Relaxed structures from a DFT study of P on Mg's site in MgO (Fm-3m)

They can include metastable forms, forms that only their symmetry keeps from distorting, and reference structures, such as a clean host or a free molecule. Many lattices were held, and may come from another functional.

A supercell with the defect (31 Mg, 32 O and 1 P atoms, charge +3), relaxed in r2SCAN:
64
Lattice="0 8.3859 0 -8.3859 0 0 0 0 8.3859" pbc="T T T"
O -6.624 0.001 0
Mg -4.194 0.001 0
O -1.766 0.001 0
P -0.002 0.001 0
O -0.002 1.766 0
O -4.195 2.045 0
Mg -6.264 2.125 0
Mg -2.125 2.125 0
O -6.344 4.195 0
Mg -4.195 4.195 0
O -2.046 4.195 0
Mg -0.002 4.195 0
Mg -6.264 6.264 0
O -4.195 6.344 0
Mg -2.125 6.264 0
O -0.002 6.623 0
O -0.002 0.001 1.764
O -4.195 0.002 2.044
O -0.002 4.195 2.044
Mg -6.264 0.002 2.124
Mg -2.125 0.002 2.124
O -6.311 2.078 2.076
Mg -4.195 2.109 2.107
O -2.078 2.078 2.077
Mg -0.002 2.125 2.124
Mg -6.281 4.195 2.107
O -4.195 4.195 2.077
Mg -2.109 4.195 2.107
O -6.311 6.311 2.077
Mg -4.195 6.281 2.107
O -2.078 6.311 2.077
Mg -0.002 6.264 2.124
O -6.344 0.002 4.193
Mg -4.195 0.002 4.193
O -2.045 0.002 4.193
Mg -0.002 0.002 4.193
O -0.002 2.045 4.193
Mg -6.28 2.109 4.193
O -4.195 2.079 4.193
Mg -2.109 2.109 4.193
O -6.31 4.195 4.193
Mg -4.195 4.195 4.193
O -2.079 4.195 4.193
Mg -0.002 4.195 4.193
Mg -6.281 6.281 4.193
O -4.195 6.31 4.193
Mg -2.109 6.281 4.193
O -0.002 6.344 4.193
Mg -6.264 0.002 6.262
O -4.195 0.001 6.342
Mg -2.125 0.002 6.262
O -6.311 2.078 6.309
Mg -4.195 2.108 6.279
O -2.078 2.078 6.309
Mg -0.002 2.125 6.262
Mg -6.281 4.195 6.279
O -4.195 4.194 6.308
Mg -2.109 4.194 6.279
O -0.002 4.194 6.342
O -6.311 6.311 6.309
Mg -4.195 6.281 6.279
O -2.078 6.311 6.309
Mg -0.002 6.264 6.262
O -0.002 0.001 6.622

A supercell with the defect (107 Mg, 108 O and 1 P atoms, charge +3), relaxed in r2SCAN:
216
Lattice="0 12.5789 0 -12.5789 0 0 0 0 12.5789" pbc="T T T"
O -10.825 0 0
Mg -8.279 0.001 0
O -6.29 0 0
Mg -4.3 0 0
O -1.755 0 0
P -0.001 0 0
O -0.001 1.754 0
Mg -10.455 2.125 0
O -8.413 2.061 0
Mg -6.29 2.113 0
O -4.166 2.061 0
Mg -2.125 2.125 0
O -10.519 4.166 0
Mg -8.381 4.199 0
O -6.29 4.182 0
Mg -4.199 4.199 0
O -2.061 4.166 0
Mg 0 4.3 0
Mg -10.467 6.29 0
O -8.397 6.29 0
Mg -6.29 6.29 0
O -4.182 6.29 0
Mg -2.113 6.29 0
O -0.001 6.29 0
Mg -0.001 8.279 0
O -10.519 8.413 0
Mg -8.381 8.381 0
O -6.29 8.397 0
Mg -4.199 8.381 0
O -2.061 8.413 0
Mg -10.455 10.455 0
O -8.413 10.519 0
Mg -6.29 10.467 0
O -4.166 10.519 0
Mg -2.125 10.455 0
O -0.001 10.825 0
O -0.001 0 1.754
Mg -10.454 0.001 2.125
O -8.413 0.001 2.06
Mg -6.29 0.001 2.112
O -4.166 0.001 2.06
Mg -2.125 0.001 2.125
O -10.507 2.073 2.073
Mg -8.382 2.103 2.102
O -6.29 2.087 2.087
Mg -4.197 2.103 2.102
O -2.073 2.073 2.073
Mg 0 2.125 2.125
Mg -10.477 4.198 2.102
O -8.396 4.184 2.086
Mg -6.29 4.196 2.1
O -4.184 4.184 2.086
Mg -2.103 4.198 2.102
O -0.001 4.166 2.06
O -10.493 6.29 2.086
Mg -8.384 6.29 2.1
O -6.29 6.29 2.091
Mg -4.196 6.29 2.1
O -2.087 6.29 2.087
Mg -0.001 6.29 2.112
Mg -10.477 8.382 2.102
O -8.396 8.396 2.086
Mg -6.29 8.384 2.1
O -4.184 8.396 2.086
Mg -2.103 8.382 2.102
O -0.001 8.414 2.06
O -10.507 10.507 2.072
Mg -8.382 10.477 2.102
O -6.29 10.493 2.087
Mg -4.198 10.477 2.102
O -2.073 10.507 2.073
Mg -0.001 10.455 2.125
O -10.519 0.001 4.166
Mg -8.381 0.001 4.199
O -6.29 0.001 4.182
Mg -4.199 0.001 4.199
O -2.061 0.001 4.166
Mg -10.477 2.103 4.197
O -8.396 2.086 4.184
Mg -6.29 2.101 4.196
O -4.184 2.086 4.184
Mg -2.103 2.103 4.197
O 0 2.061 4.166
O -10.494 4.184 4.184
Mg -8.385 4.196 4.195
O -6.29 4.188 4.188
Mg -4.195 4.195 4.195
O -2.086 4.184 4.184
Mg 0 4.199 4.199
Mg -10.479 6.29 4.196
O -8.392 6.29 4.188
Mg -6.29 6.29 4.195
O -4.188 6.29 4.188
Mg -2.101 6.29 4.196
O -0.001 6.29 4.182
O -10.494 8.396 4.183
Mg -8.385 8.385 4.195
O -6.29 8.392 4.188
Mg -4.195 8.385 4.195
O -2.086 8.396 4.184
Mg -0.001 8.381 4.199
Mg -10.477 10.477 4.197
O -8.396 10.494 4.184
Mg -6.29 10.479 4.196
O -4.184 10.494 4.184
Mg -2.103 10.477 4.197
O 0 10.519 4.166
Mg -0.001 0.001 4.3
Mg -10.467 0.001 6.289
O -8.397 0.001 6.289
Mg -6.29 0.001 6.289
O -4.182 0.001 6.289
Mg -2.112 0.001 6.289
O 0 0.001 6.29
O -10.493 2.087 6.289
Mg -8.384 2.101 6.29
O -6.29 2.091 6.289
Mg -4.196 2.101 6.29
O -2.087 2.087 6.289
Mg 0 2.113 6.29
Mg -10.479 4.196 6.29
O -8.392 4.188 6.289
Mg -6.29 4.195 6.289
O -4.188 4.188 6.289
Mg -2.101 4.196 6.29
O -0.001 4.182 6.289
O -10.489 6.29 6.289
Mg -8.385 6.29 6.289
O -6.29 6.29 6.289
Mg -4.195 6.29 6.289
O -2.091 6.29 6.289
Mg -0.001 6.29 6.289
Mg -10.479 8.384 6.289
O -8.392 8.392 6.289
Mg -6.29 8.385 6.289
O -4.188 8.392 6.289
Mg -2.101 8.384 6.289
O -0.001 8.397 6.289
O -10.493 10.493 6.289
Mg -8.384 10.479 6.289
O -6.29 10.489 6.289
Mg -4.196 10.479 6.289
O -2.087 10.493 6.289
Mg 0 10.467 6.289
Mg 0 0 8.279
O -10.519 0.001 8.413
Mg -8.381 0 8.38
O -6.29 0 8.397
Mg -4.199 0 8.38
O -2.061 0 8.413
Mg -10.477 2.103 8.382
O -8.396 2.086 8.395
Mg -6.29 2.101 8.383
O -4.184 2.086 8.395
Mg -2.103 2.103 8.382
O 0 2.061 8.413
O -10.494 4.184 8.395
Mg -8.385 4.195 8.384
O -6.29 4.188 8.391
Mg -4.195 4.195 8.384
O -2.086 4.184 8.395
Mg 0 4.199 8.38
Mg -10.479 6.29 8.383
O -8.392 6.29 8.391
Mg -6.29 6.29 8.384
O -4.188 6.29 8.391
Mg -2.101 6.29 8.383
O -0.001 6.29 8.397
O -10.494 8.396 8.395
Mg -8.385 8.384 8.384
O -6.29 8.392 8.391
Mg -4.195 8.384 8.384
O -2.086 8.396 8.395
Mg -0.001 8.381 8.38
Mg -10.477 10.477 8.382
O -8.396 10.494 8.395
Mg -6.29 10.479 8.383
O -4.184 10.494 8.395
Mg -2.103 10.477 8.382
O 0 10.519 8.413
Mg -10.454 0 10.454
O -8.413 0 10.519
Mg -6.29 0 10.467
O -4.166 0 10.519
Mg -2.125 0 10.454
O -10.507 2.073 10.507
Mg -8.382 2.103 10.477
O -6.29 2.087 10.492
Mg -4.198 2.103 10.477
O -2.073 2.073 10.506
Mg 0 2.125 10.454
Mg -10.477 4.198 10.477
O -8.396 4.184 10.493
Mg -6.29 4.196 10.479
O -4.184 4.184 10.493
Mg -2.103 4.197 10.477
O -0.001 4.166 10.519
O -10.493 6.29 10.492
Mg -8.384 6.29 10.479
O -6.29 6.29 10.488
Mg -4.196 6.29 10.479
O -2.087 6.29 10.492
Mg -0.001 6.29 10.467
Mg -10.477 8.382 10.476
O -8.396 8.396 10.493
Mg -6.29 8.384 10.479
O -4.184 8.396 10.493
Mg -2.103 8.382 10.476
O -0.001 8.413 10.519
O -10.507 10.507 10.506
Mg -8.382 10.477 10.476
O -6.29 10.493 10.492
Mg -4.198 10.477 10.476
O -2.073 10.507 10.506
Mg -0.001 10.455 10.454
O -0.001 0 10.825

A supercell with the defect (31 Mg, 32 O and 1 P atoms, charge +3), relaxed in HSE06 with r2SCAN's correction to the forces for the k-mesh:
64
Lattice="0 8.3936 0 -8.3936 0 0 0 0 8.3936" pbc="T T T"
O -6.642 0.001 0
Mg -4.198 0.001 0
O -1.754 0.001 0
P -0.002 0.001 0
O -0.002 1.754 0
O -4.198 2.044 0
Mg -6.272 2.125 0
Mg -2.125 2.126 0
O -6.353 4.198 0
Mg -4.198 4.198 0
O -2.044 4.198 0
Mg -0.002 4.199 0
Mg -6.271 6.272 0
Mg -2.125 6.272 0
O -4.198 6.352 0
O -0.002 6.642 0
O -0.002 0.001 1.753
O -4.198 0.002 2.043
O -0.002 4.198 2.043
Mg -6.272 0.002 2.124
Mg -2.125 0.002 2.124
O -6.317 2.08 2.078
Mg -4.198 2.11 2.108
O -2.08 2.08 2.078
Mg -0.002 2.126 2.123
Mg -6.287 4.198 2.108
O -4.198 4.198 2.078
Mg -2.11 4.198 2.108
O -6.317 6.317 2.078
Mg -4.198 6.287 2.108
O -2.08 6.317 2.079
Mg -0.002 6.272 2.124
O -6.353 0.002 4.197
Mg -4.198 0.002 4.197
O -2.044 0.002 4.197
Mg -0.002 0.001 4.197
O -0.002 2.044 4.197
Mg -6.287 2.11 4.197
O -4.198 2.08 4.197
Mg -2.11 2.11 4.197
O -6.317 4.198 4.197
Mg -4.198 4.198 4.197
O -2.08 4.198 4.197
Mg -0.002 4.198 4.197
Mg -6.287 6.287 4.197
O -4.198 6.317 4.197
Mg -2.11 6.287 4.197
O -0.002 6.353 4.197
Mg -6.271 0.002 6.27
Mg -2.125 0.002 6.27
O -6.317 2.08 6.315
Mg -4.198 2.11 6.285
O -2.08 2.08 6.315
Mg -0.002 2.126 6.27
Mg -6.287 4.198 6.285
O -4.198 4.198 6.315
Mg -2.11 4.198 6.285
O -6.317 6.317 6.315
Mg -4.198 6.287 6.285
O -2.08 6.317 6.315
Mg -0.002 6.272 6.27
O -4.198 0.002 6.351
O -0.002 4.198 6.351
O -0.002 0.001 6.641

A supercell with the defect (31 Mg, 32 O and 1 P atoms, charge +3), relaxed in PBEsol with r2SCAN's correction to the forces for the k-mesh:
64
Lattice="0 8.4158 0 -8.4158 0 0 0 0 8.4158" pbc="T T T"
O -6.648 0.001 0
Mg -4.209 0.001 0
O -1.771 0.002 0
P -0.002 0.001 0
O -0.002 1.771 0
Mg -6.287 2.132 0
O -4.21 2.052 0
Mg -2.132 2.132 0
O -6.367 4.209 0
Mg -4.21 4.209 0
O -2.052 4.21 0
Mg -0.002 4.209 0
Mg -6.287 6.287 0
Mg -2.132 6.287 0
O -4.21 6.367 0
O -0.002 6.648 0
O -0.002 0.002 1.769
O -4.21 0.002 2.05
O -0.002 4.209 2.05
Mg -6.287 0.002 2.13
Mg -2.132 0.001 2.131
O -6.333 2.086 2.084
Mg -4.21 2.116 2.114
O -2.086 2.086 2.084
Mg -0.002 2.132 2.13
Mg -6.303 4.209 2.114
O -4.21 4.209 2.085
Mg -2.116 4.209 2.114
O -6.333 6.333 2.084
Mg -4.21 6.303 2.114
O -2.086 6.333 2.084
Mg -0.002 6.287 2.13
O -6.367 0.002 4.208
Mg -4.21 0.002 4.208
O -2.052 0.002 4.208
Mg -0.002 0.001 4.208
Mg -6.303 2.116 4.208
O -4.209 2.086 4.208
Mg -2.116 2.116 4.208
O -0.002 2.052 4.208
O -6.333 4.21 4.208
Mg -4.209 4.209 4.208
O -2.086 4.209 4.208
Mg -0.002 4.209 4.208
Mg -6.303 6.303 4.208
O -4.21 6.333 4.208
Mg -2.116 6.303 4.208
O -0.002 6.367 4.208
Mg -6.287 0.002 6.285
Mg -2.132 0.002 6.285
O -6.333 2.086 6.331
Mg -4.209 2.116 6.302
O -2.086 2.086 6.332
Mg -0.001 2.132 6.285
Mg -6.303 4.21 6.301
O -4.209 4.209 6.331
Mg -2.116 4.209 6.302
O -6.333 6.333 6.331
Mg -4.209 6.303 6.301
O -2.086 6.333 6.332
Mg -0.002 6.287 6.285
O -4.21 0.002 6.366
O -0.002 4.209 6.366
O -0.002 0.001 6.647
